Relaxed structures: Na2Ga2OSe3

A uniaxial stress strained Na2Ga2OSe3 along [010]. Positive strain is tensile. Indices refer to the conventional cell of the ordered crystal (C2). The atoms and the rest of the lattice relaxed, so that the only stress is the imposed one.

Na2Ga2OSe3 (C2), relaxed in r2SCAN:
{"group": "C2", "cell": {"a": 10.433, "b": 6.385, "c": 6.149, "beta": 119.47}, "sites": [["Ga", "4c", 0.1107, 0.5389, 0.3862], ["Na", "4c", 0.0923, 0.959, 0.803], ["O", "2b", 0, 0.6834, 0.5], ["Se", "2a", 0, 0.3399, 0], ["Se", "4c", 0.2487, 0.7881, 0.294]]}

Na2Ga2OSe3 (C2), -1% uniaxial strain along [010], relaxed in r2SCAN:
{"group": "C2", "cell": {"a": 10.506, "b": 6.321, "c": 6.138, "beta": 119.13}, "sites": [["Ga", "4c", 0.1108, 0.5389, 0.3864], ["Na", "4c", 0.0923, 0.9592, 0.8032], ["O", "2b", 0, 0.684, 0.5], ["Se", "2a", 0, 0.3388, 0], ["Se", "4c", 0.2488, 0.7882, 0.2932]]}

Na2Ga2OSe3 (C2), -1% uniaxial strain along [010], relaxed in PBEsol:
{"group": "C2", "cell": {"a": 10.401, "b": 6.331, "c": 6.146, "beta": 119.35}, "sites": [["Ga", "4c", 0.1109, 0.5389, 0.3864], ["Na", "4c", 0.0921, 0.9585, 0.8033], ["O", "2b", 0, 0.6872, 0.5], ["Se", "2a", 0, 0.3386, 0], ["Se", "4c", 0.25, 0.7874, 0.2922]]}

Na2Ga2OSe3 (C2), -0.5% uniaxial strain along [010], relaxed in r2SCAN:
{"group": "C2", "cell": {"a": 10.469, "b": 6.353, "c": 6.143, "beta": 119.31}, "sites": [["Ga", "4c", 0.1107, 0.5389, 0.3863], ["Na", "4c", 0.0922, 0.9591, 0.8031], ["O", "2b", 0, 0.6837, 0.5], ["Se", "2a", 0, 0.3393, 0], ["Se", "4c", 0.2488, 0.7881, 0.2936]]}

Na2Ga2OSe3 (C2), -0.5% uniaxial strain along [010], relaxed in PBEsol:
{"group": "C2", "cell": {"a": 10.363, "b": 6.363, "c": 6.152, "beta": 119.53}, "sites": [["Ga", "4c", 0.1109, 0.5389, 0.3863], ["Na", "4c", 0.0921, 0.9584, 0.8032], ["O", "2b", 0, 0.6868, 0.5], ["Se", "2a", 0, 0.3392, 0], ["Se", "4c", 0.25, 0.7873, 0.2926]]}

Na2Ga2OSe3 (C2), +0.5% uniaxial strain along [010], relaxed in r2SCAN:
{"group": "C2", "cell": {"a": 10.397, "b": 6.417, "c": 6.155, "beta": 119.63}, "sites": [["Ga", "4c", 0.1107, 0.539, 0.3861], ["Na", "4c", 0.0924, 0.9588, 0.8029], ["O", "2b", 0, 0.683, 0.5], ["Se", "2a", 0, 0.3405, 0], ["Se", "4c", 0.2487, 0.7882, 0.2944]]}

Na2Ga2OSe3 (C2), +0.5% uniaxial strain along [010], relaxed in PBEsol:
{"group": "C2", "cell": {"a": 10.29, "b": 6.427, "c": 6.162, "beta": 119.86}, "sites": [["Ga", "4c", 0.1109, 0.5391, 0.3862], ["Na", "4c", 0.0923, 0.958, 0.8031], ["O", "2b", 0, 0.6863, 0.5], ["Se", "2a", 0, 0.3404, 0], ["Se", "4c", 0.25, 0.2873, 0.7065]]}

Na2Ga2OSe3 (C2), +1% uniaxial strain along [010], relaxed in r2SCAN:
{"group": "C2", "cell": {"a": 10.362, "b": 6.449, "c": 6.161, "beta": 119.79}, "sites": [["Ga", "4c", 0.1107, 0.539, 0.386], ["Na", "4c", 0.0927, 0.9585, 0.8029], ["O", "2b", 0, 0.6827, 0.5], ["Se", "2a", 0, 0.3411, 0], ["Se", "4c", 0.2486, 0.7882, 0.2948]]}

Na2Ga2OSe3 (C2), +1% uniaxial strain along [010], relaxed in PBEsol:
{"group": "C2", "cell": {"a": 10.255, "b": 6.459, "c": 6.167, "beta": 120.02}, "sites": [["Ga", "4c", 0.1108, 0.5392, 0.3861], ["Na", "4c", 0.0926, 0.9577, 0.8031], ["O", "2b", 0, 0.686, 0.5], ["Se", "2a", 0, 0.3411, 0], ["Se", "4c", 0.2499, 0.2873, 0.706]]}

Na2Ga2OSe3 (C2), +1% uniaxial strain along [010], other dimensions held, relaxed in r2SCAN:
{"group": "C2", "cell": {"a": 10.433, "b": 6.449, "c": 6.149, "beta": 119.47}, "sites": [["Ga", "4c", 0.1108, 0.5393, 0.3862], ["Na", "4c", 0.0937, 0.958, 0.8034], ["O", "2b", 0, 0.6822, 0.5], ["Se", "2a", 0, 0.3419, 0], ["Se", "4c", 0.2487, 0.7884, 0.2954]]}

Na2Ga2OSe3 (C2), +1% uniaxial strain along [010], other dimensions held, relaxed in PBEsol:
{"group": "C2", "cell": {"a": 10.327, "b": 6.459, "c": 6.157, "beta": 119.7}, "sites": [["Ga", "4c", 0.111, 0.5394, 0.3863], ["Na", "4c", 0.0936, 0.9572, 0.8037], ["O", "2b", 0, 0.6855, 0.5], ["Se", "2a", 0, 0.3419, 0], ["Se", "4c", 0.2498, 0.2874, 0.7054]]}
